Magnetic moments of Zn2VSeO7 (P21)

The starting structure is that of Zn2SeMoO7 (P21), with Mo replaced by V.

Method
VASP relaxed the atoms and the lattice in PBE+U, with PBE PAW potentials (O, V_pv, Zn, Se), a 520 eV cutoff, Gaussian smearing of 0.05 eV, U = 3.25 eV on V d and 4×3×4 k-points along the computed cell's own vectors. r2SCAN was run once at that geometry, with no U, from the same starting spins. The spins are collinear and spin–orbit coupling is left out, so no moment has an orbital part. An atom's moment is the part within a sphere round it, so the atoms' moments needn't add up to the cell's. In a test, a search of spin orders like the one below ended with antiparallel spins for three in four known antiferromagnets, and with parallel ones for seven in eight ferromagnets.

Computing times, on virtual CPUs of a shared Intel Xeon server
Method | k-points | Work | Runs | Total CPU time
PBE+U (VASP) | 4×3×4 | 1 cell of 22 atoms, relaxed | 5 | 3.4 h
r2SCAN (VASP) | 4×3×4 | 1 cell of 22 atoms, fixed geometry | 1 | 73 min
A total includes any relaxation, mostly from another method's geometry, and further runs for band edges, spin states, other properties or references, whose cells and meshes can differ.

A machine-learned potential finds that the relaxed structure, once disturbed, distorts and gains about 64 meV per atom or more. In a metal, r2SCAN tends to overstate moments. The PBE+U formation energy is against the pure elements, each relaxed by the same method but with no U on V. It includes the fitted corrections of Wang et al. (2021) that the Materials Project uses: −0.687 eV for each O and −1.700 eV for each V. In a test on known compounds, such values lay typically 0.05 eV per atom from measured enthalpies, and over 0.18 in one case of ten. It doesn't show whether the crystal is stable against other compounds.

Structure
The crystal is monoclinic (P21). Its 22-atom cell in fractional coordinates:
a, b, c = 5.329, 8.936, 6.649 Å; α, β, γ = 90°, 100.26°, 90°
O 0.6744 0.944 0.3681
O 0.3256 0.444 0.6319
O 0.7247 0.6642 0.5145
O 0.2753 0.1642 0.4855
O 0.8551 0.4688 0.8064
O 0.1449 0.9688 0.1936
O 0.3154 0.7929 0.5451
O 0.6846 0.2929 0.4549
O 0.35 0.596 0.995
O 0.65 0.096 0.005
O 0.2415 0.2873 0.0438
O 0.7585 0.7873 0.9562
O 0.0044 0.5094 0.2403
O 0.9956 0.0094 0.7597
V 0.1141 0.4627 0.0219
V 0.8859 0.9627 0.9781
Zn 0.9383 0.4637 0.5114
Zn 0.0617 0.9637 0.4886
Zn 0.5637 0.6298 0.782
Zn 0.4363 0.1298 0.218
Se 0.5043 0.7738 0.3574
Se 0.4957 0.2738 0.6426

Spin moments in μB, in the same order of atoms:
PBE+U: 0.12 0.12 0.07 0.07 0.09 0.09 0.07 0.07 0.25 0.25 0.08 0.08 0.14 0.14 −0.09 −0.09 0.03 0.03 0.04 0.04 0.03 0.03
r2SCAN: 0.13 0.13 0.06 0.06 0.07 0.07 0.07 0.07 0.34 0.34 0.06 0.06 0.16 0.16 −0.11 −0.11 0.02 0.02 0.03 0.03 0.03 0.03

Results
Property | Method and value
Net spin moment of the 22-atom cell | PBE+U gives 1.99 μB, r2SCAN gives 1.99 μB
Formation energy | PBE+U gives −1.683 eV/atom
Volume | PBE+U gives 14.16 Å³ per atom

In PBE+U the state given has parallel spins, and no gap or one of under 0.1 eV. Its spins started with sizes of 3 μB on V. The crystal was first relaxed from a start with parallel spins, and one other pattern of signs was then tried at that geometry. The first state is the one given. The other had antiparallel spins that cancel, and lay 12 meV per atom of V above it. An order that wasn't tried may lie lower. The relaxation kept the symmetry of the atoms and their starting spins. Any distortions of under 0.02 Å were then averaged out.